Relaxed structures: TiWC

Hydrostatic pressure was applied to TiWC. The atoms and the lattice relaxed at each pressure.

TiWC (P3m1), relaxed in RPBE (SIESTA):
{"group": "P3m1", "cell": {"a": 3.024, "c": 4.86}, "sites": [["C", "1a", 0, 0, 0.9982], ["Ti", "1c", "2/3", "1/3", 0.7477], ["W", "1b", "1/3", "2/3", 0.2541]]}

TiWC (P3m1), at 2.5 GPa, relaxed in PBEsol (VASP):
{"group": "P3m1", "cell": {"a": 2.974, "c": 4.777}, "sites": [["C", "1a", 0, 0, 0.9972], ["Ti", "1c", "2/3", "1/3", 0.7474], ["W", "1b", "1/3", "2/3", 0.2555]]}

TiWC (P3m1), at 2.5 GPa, relaxed in PBE (GPAW):
{"group": "P3m1", "cell": {"a": 2.999, "c": 4.816}, "sites": [["C", "1a", 0, 0, 0.9978], ["Ti", "1c", "2/3", "1/3", 0.7472], ["W", "1b", "1/3", "2/3", 0.2549]]}

TiWC (P3m1), at 2.5 GPa, relaxed in r2SCAN (VASP):
{"group": "P3m1", "cell": {"a": 2.991, "c": 4.805}, "sites": [["C", "1a", 0, 0, 0.9978], ["Ti", "1c", "2/3", "1/3", 0.7463], ["W", "1b", "1/3", "2/3", 0.2559]]}

TiWC (P3m1), at 5 GPa, relaxed in PBEsol (VASP):
{"group": "P3m1", "cell": {"a": 2.965, "c": 4.761}, "sites": [["C", "1a", 0, 0, 0.9969], ["Ti", "1c", "2/3", "1/3", 0.7469], ["W", "1b", "1/3", "2/3", 0.2562]]}

TiWC (P3m1), at 5 GPa, relaxed in PBE (GPAW):
{"group": "P3m1", "cell": {"a": 2.989, "c": 4.8}, "sites": [["C", "1a", 0, 0, 0.9976], ["Ti", "1c", "2/3", "1/3", 0.7468], ["W", "1b", "1/3", "2/3", 0.2556]]}

TiWC (P3m1), at 5 GPa, relaxed in r2SCAN (VASP):
{"group": "P3m1", "cell": {"a": 2.982, "c": 4.79}, "sites": [["C", "1a", 0, 0, 0.9976], ["Ti", "1c", "2/3", "1/3", 0.7459], ["W", "1b", "1/3", "2/3", 0.2565]]}

TiWC (P3m1), at 10 GPa, relaxed in PBEsol (VASP):
{"group": "P3m1", "cell": {"a": 2.948, "c": 4.733}, "sites": [["C", "1a", 0, 0, 0.9965], ["Ti", "1c", "2/3", "1/3", 0.7461], ["W", "1b", "1/3", "2/3", 0.2574]]}

TiWC (P3m1), at 10 GPa, relaxed in PBE (GPAW):
{"group": "P3m1", "cell": {"a": 2.971, "c": 4.77}, "sites": [["C", "1a", 0, 0, 0.9972], ["Ti", "1c", "2/3", "1/3", 0.7459], ["W", "1b", "1/3", "2/3", 0.2569]]}

TiWC (P3m1), at 10 GPa, relaxed in r2SCAN (VASP):
{"group": "P3m1", "cell": {"a": 2.965, "c": 4.762}, "sites": [["C", "1a", 0, 0, 0.9971], ["Ti", "1c", "2/3", "1/3", 0.7452], ["W", "1b", "1/3", "2/3", 0.2577]]}

TiWC (P3m1), at 10 GPa, relaxed in RPBE (SIESTA):
{"group": "P3m1", "cell": {"a": 2.986, "c": 4.796}, "sites": [["C", "1a", 0, 0, 0.9972], ["Ti", "1c", "2/3", "1/3", 0.7459], ["W", "1b", "1/3", "2/3", 0.2568]]}
